Relaxed structures: KYMn2O6

In KYMn2O6, every Mn atom was replaced by Cr or Mo. Each began in the structure of KYMn2O6, and the atoms and the lattice relaxed within its symmetry.

KYMo2O6 (P-6m2), held on the lattice of KYMn2O6, spin-polarized, relaxed in PBE (VASP):
{"group": "P-6m2", "cell": {"a": 5.338, "c": 4.843}, "sites": [["K", "1b", 0, 0, 0.5], ["Mo", "2i", "2/3", "1/3", 0.2653], ["O", "3j", 0.3334, 0.1667, 0], ["O", "3k", 0.0245, 0.5122, 0.5], ["Y", "1c", "1/3", "2/3", 0]]}
